Relaxed structures: Ag9Li

In Ag9Li, every Ag atom was replaced by Cd, Au or Hg. Each began in the structure of Ag9Li, and the atoms and the lattice relaxed within its symmetry.

Ag9Li (Pmmm), relaxed in PBEsol (our DFT code):
{"group": "Pmmm", "cell": {"a": 2.898, "b": 3.935, "c": 14.441}, "sites": [["Ag", "1h", 0.5, 0.5, 0.5], ["Ag", "2q", 0, 0, 0.1969], ["Ag", "2q", 0, 0, 0.3991], ["Ag", "2t", 0.5, 0.5, 0.0968], ["Ag", "2t", 0.5, 0.5, 0.2983], ["Li", "1a", 0, 0, 0]]}

Ag9Li (Pmmm), relaxed in optPBE-vdW (VASP):
{"group": "Pmmm", "cell": {"a": 2.993, "b": 3.985, "c": 14.913}, "sites": [["Ag", "1h", 0.5, 0.5, 0.5], ["Ag", "2q", 0, 0, 0.1961], ["Ag", "2q", 0, 0, 0.3988], ["Ag", "2t", 0.5, 0.5, 0.0955], ["Ag", "2t", 0.5, 0.5, 0.298], ["Li", "1a", 0, 0, 0]]}

Ag9Li (Pmmm), relaxed in HSE06 (our DFT code):
{"group": "Pmmm", "cell": {"a": 2.974, "b": 3.973, "c": 14.846}, "sites": [["Ag", "1h", 0.5, 0.5, 0.5], ["Ag", "2q", 0, 0, 0.197], ["Ag", "2q", 0, 0, 0.3991], ["Ag", "2t", 0.5, 0.5, 0.0963], ["Ag", "2t", 0.5, 0.5, 0.2983], ["Li", "1a", 0, 0, 0]]}

Ag9Li (Pmmm), relaxed in HISS (our DFT code):
{"group": "Pmmm", "cell": {"a": 2.978, "b": 3.974, "c": 14.862}, "sites": [["Ag", "1h", 0.5, 0.5, 0.5], ["Ag", "2q", 0, 0, 0.1974], ["Ag", "2q", 0, 0, 0.3992], ["Ag", "2t", 0.5, 0.5, 0.0967], ["Ag", "2t", 0.5, 0.5, 0.2985], ["Li", "1a", 0, 0, 0]]}

Cd9Li (Pmmm), relaxed in optPBE-vdW (VASP) (doubtful: it relaxed to a cell whose proportions differ from the given one's by over 8%):
{"group": "Pmmm", "cell": {"a": 3.494, "b": 4.242, "c": 15.383}, "sites": [["Cd", "1h", 0.5, 0.5, 0.5], ["Cd", "2q", 0, 0, 0.193], ["Cd", "2q", 0, 0, 0.3969], ["Cd", "2t", 0.5, 0.5, 0.0949], ["Cd", "2t", 0.5, 0.5, 0.298], ["Li", "1a", 0, 0, 0]]}

Cd9Li (Pmmm), relaxed in r2SCAN (our DFT code):
{"group": "Pmmm", "cell": {"a": 3.131, "b": 4.4, "c": 15.264}, "sites": [["Cd", "1h", 0.5, 0.5, 0.5], ["Cd", "2q", 0, 0, 0.1928], ["Cd", "2q", 0, 0, 0.3979], ["Cd", "2t", 0.5, 0.5, 0.0953], ["Cd", "2t", 0.5, 0.5, 0.2981], ["Li", "1a", 0, 0, 0]]}

Cd9Li (Pmmm), relaxed in HISS (our DFT code):
{"group": "Pmmm", "cell": {"a": 3.135, "b": 4.427, "c": 15.342}, "sites": [["Cd", "1h", 0.5, 0.5, 0.5], ["Cd", "2q", 0, 0, 0.1936], ["Cd", "2q", 0, 0, 0.3982], ["Cd", "2t", 0.5, 0.5, 0.0955], ["Cd", "2t", 0.5, 0.5, 0.2985], ["Li", "1a", 0, 0, 0]]}

Au9Li (Pmmm), relaxed in optPBE-vdW (VASP):
{"group": "Pmmm", "cell": {"a": 2.976, "b": 3.993, "c": 15.057}, "sites": [["Au", "1h", 0.5, 0.5, 0.5], ["Au", "2q", 0, 0, 0.1939], ["Au", "2q", 0, 0, 0.3982], ["Au", "2t", 0.5, 0.5, 0.0923], ["Au", "2t", 0.5, 0.5, 0.2959], ["Li", "1a", 0, 0, 0]]}

Au9Li (Pmmm), relaxed in r2SCAN (our DFT code):
{"group": "Pmmm", "cell": {"a": 2.909, "b": 3.976, "c": 14.862}, "sites": [["Au", "1h", 0.5, 0.5, 0.5], ["Au", "2q", 0, 0, 0.1939], ["Au", "2q", 0, 0, 0.3982], ["Au", "2t", 0.5, 0.5, 0.0926], ["Au", "2t", 0.5, 0.5, 0.2959], ["Li", "1a", 0, 0, 0]]}

Au9Li (Pmmm), relaxed in HISS (our DFT code):
{"group": "Pmmm", "cell": {"a": 2.936, "b": 3.981, "c": 14.721}, "sites": [["Au", "1h", 0.5, 0.5, 0.5], ["Au", "2q", 0, 0, 0.1953], ["Au", "2q", 0, 0, 0.3986], ["Au", "2t", 0.5, 0.5, 0.0942], ["Au", "2t", 0.5, 0.5, 0.2967], ["Li", "1a", 0, 0, 0]]}

Hg9Li (Pmmm), relaxed in r2SCAN (our DFT code):
{"group": "Pmmm", "cell": {"a": 3.622, "b": 3.9, "c": 17.318}, "sites": [["Hg", "1h", 0.5, 0.5, 0.5], ["Hg", "2q", 0, 0, 0.1867], ["Hg", "2q", 0, 0, 0.3943], ["Hg", "2t", 0.5, 0.5, 0.0887], ["Hg", "2t", 0.5, 0.5, 0.2897], ["Li", "1a", 0, 0, 0]]}

Hg9Li (Pmmm), relaxed in HSE06 (our DFT code):
{"group": "Pmmm", "cell": {"a": 3.638, "b": 3.949, "c": 17.178}, "sites": [["Hg", "1h", 0.5, 0.5, 0.5], ["Hg", "2q", 0, 0, 0.1869], ["Hg", "2q", 0, 0, 0.3945], ["Hg", "2t", 0.5, 0.5, 0.0895], ["Hg", "2t", 0.5, 0.5, 0.2904], ["Li", "1a", 0, 0, 0]]}

Hg9Li (Pmmm), relaxed in HISS (our DFT code):
{"group": "Pmmm", "cell": {"a": 3.618, "b": 3.943, "c": 16.84}, "sites": [["Hg", "1h", 0.5, 0.5, 0.5], ["Hg", "2q", 0, 0, 0.1877], ["Hg", "2q", 0, 0, 0.3953], ["Hg", "2t", 0.5, 0.5, 0.0908], ["Hg", "2t", 0.5, 0.5, 0.2924], ["Li", "1a", 0, 0, 0]]}

Hg9Li (Pmmm), held on the lattice of Ag9Li, relaxed in PBEsol (our DFT code):
{"group": "Pmmm", "cell": {"a": 2.898, "b": 3.935, "c": 14.441}, "sites": [["Hg", "1h", 0.5, 0.5, 0.5], ["Hg", "2q", 0, 0, 0.1866], ["Hg", "2q", 0, 0, 0.396], ["Hg", "2t", 0.5, 0.5, 0.0901], ["Hg", "2t", 0.5, 0.5, 0.2937], ["Li", "1a", 0, 0, 0]]}

Hg9Li (Pmmm), held on the lattice of Ag9Li, relaxed in optPBE-vdW (VASP):
{"group": "Pmmm", "cell": {"a": 2.993, "b": 3.985, "c": 14.913}, "sites": [["Hg", "1h", 0.5, 0.5, 0.5], ["Hg", "2q", 0, 0, 0.186], ["Hg", "2q", 0, 0, 0.3957], ["Hg", "2t", 0.5, 0.5, 0.0893], ["Hg", "2t", 0.5, 0.5, 0.293], ["Li", "1a", 0, 0, 0]]}

Hg9Li (Pmmm), held on the lattice of Ag9Li, relaxed in r2SCAN (our DFT code):
{"group": "Pmmm", "cell": {"a": 2.942, "b": 3.951, "c": 14.687}, "sites": [["Hg", "1h", 0.5, 0.5, 0.5], ["Hg", "2q", 0, 0, 0.186], ["Hg", "2q", 0, 0, 0.3957], ["Hg", "2t", 0.5, 0.5, 0.0897], ["Hg", "2t", 0.5, 0.5, 0.2932], ["Li", "1a", 0, 0, 0]]}

Hg9Li (Pmmm), held on the lattice of Ag9Li, relaxed in HISS (our DFT code):
{"group": "Pmmm", "cell": {"a": 2.978, "b": 3.973, "c": 14.863}, "sites": [["Hg", "1h", 0.5, 0.5, 0.5], ["Hg", "2q", 0, 0, 0.1867], ["Hg", "2q", 0, 0, 0.396], ["Hg", "2t", 0.5, 0.5, 0.0899], ["Hg", "2t", 0.5, 0.5, 0.2939], ["Li", "1a", 0, 0, 0]]}
